MgZrGa6 (C2/m)

MgZrGa6 was derived from MgZrGa6 (P4/mmm) by rearranging the Mg and Zr atoms into a pattern of space group C2/m.

How was it computed?
The geometry is from r2SCAN (500 eV cutoff) under symmetry constraints. Values from PBEsol and the machine-learned potential PET-OMAD-S follow a separate relaxation.

Computing times, on virtual CPUs of a shared Intel Xeon server
Method | k-points | One run
r2SCAN | 5×5×4 | 88 s on 12 CPUs
PBEsol | 5×5×4 | 3 min on 6 CPUs
r2SCAN+D3(BJ)-ATM | 5×5×4 | 4.7 min on 2 CPUs
HSE06 | 5×5×4 | 4.7 min on 16 CPUs
PET-OMAD-S | n/a | under 1 s on 1 CPU
One run is the wall time to compute the 24-atom cell from scratch, at fixed geometry with those k-points, plus any analysis of its bands, orbitals and charges, which differs between methods.

The density of states is a broadened average over interpolated bands, and can be 20% or more from the value at the Fermi level itself.

Where are the atoms?
data_MgZrGa6
_symmetry_space_group_name_H-M 'C2/m'
_symmetry_Int_Tables_number 12
_cell_length_a 11.718
_cell_length_b 8.258
_cell_length_c 9.024
_cell_angle_alpha 90
_cell_angle_beta 108.57
_cell_angle_gamma 90
loop_
_atom_site_label
_atom_site_fract_x
_atom_site_fract_y
_atom_site_fract_z
Mg1 0.1668 0 0.1673
Zr1 0 0.5 0.5
Ga1 0.0823 0.2436 0.3328
Ga2 0.25 0.25 0
Ga3 0.0827 0 0.834
Ga4 0.4139 0 0.1674
Ga5 0.2466 0 0.4979
Ga6 0.3309 0.2521 0.3333
Ga7 0 0.241 0
Mg2 0 0 0.5
Zr2 0.6623 0 0.1626

What does the calculation predict?
Property | Method and value
Formation energy (eV/atom) | r2SCAN gives −0.246, PBEsol gives −0.288, PET-OMAD-S gives −0.306
Volume per atom (Å³) | r2SCAN gives 17.24, PBEsol gives 17.04, PET-OMAD-S gives 16.88
Bulk modulus (GPa) | PET-OMAD-S gives 79
Density of states within 0.4 eV of E_F (states/eV per atom) | r2SCAN gives 0.36, PBEsol gives 0.38

It has no band gap in r2SCAN, and the states at the Fermi level are mainly Ga p, Zr d and Ga s. It has none in HSE06 either.

What is known of its stability?
At 0 K, PET-OMAD-S finds no imaginary vibration at the zone centre.